Relaxed structures: GaAs

One point defect at a time was put into GaAs: Ga vacancy; As-on-Ga antisite; As interstitial. The perfect cell has 32 atoms. Its lattice was held, and the atoms relaxed.

A neutral Ga vacancy in GaAs (F-43m), 32-atom cell, spin-polarized, relaxed in PBEsol (GPAW):
{"group": "I-43m", "cell": {"a": 11.38}, "sites": [["As", "8c", 0.1102, 0.1102, 0.8898], ["As", "24g", 0.126, 0.126, 0.3736], ["Ga", "6b", 0, 0, 0.5], ["Ga", "24g", 0.0044, 0.245, 0.755]]}

A neutral As-on-Ga antisite in GaAs (F-43m), 32-atom cell, relaxed in PBEsol (GPAW):
{"group": "I-43m", "cell": {"a": 11.38}, "sites": [["As", "2a", 0, 0, 0], ["As", "8c", 0.1311, 0.1311, 0.8689], ["As", "24g", 0.1244, 0.1244, 0.3751], ["Ga", "6b", 0, 0, 0.5], ["Ga", "24g", 0.0007, 0.2517, 0.2517]]}

A neutral As interstitial in GaAs (F-43m), 32-atom cell, spin-polarized, relaxed in PBEsol (GPAW):
{"group": "Fmm2", "cell": {"a": 16.094, "b": 16.094, "c": 11.38}, "sites": [["As", "4a", 0, 0, 0.0041], ["As", "8b", 0.25, 0.25, 0.0013], ["As", "8c", 0, 0.2494, 0.5097], ["As", "8d", 0.0761, 0, 0.4531], ["As", "8d", 0.2426, 0, 0.0123], ["As", "16e", 0.1253, 0.1272, 0.76], ["As", "16e", 0.1271, 0.1283, 0.2515], ["Ga", "8c", 0, 0.1265, 0.8835], ["Ga", "8c", 0, 0.1337, 0.3723], ["Ga", "8d", 0.1194, 0, 0.1337], ["Ga", "8d", 0.1338, 0, 0.6466], ["Ga", "16e", 0.1279, 0.2477, 0.6275], ["Ga", "16e", 0.25, 0.1231, 0.8831]]}
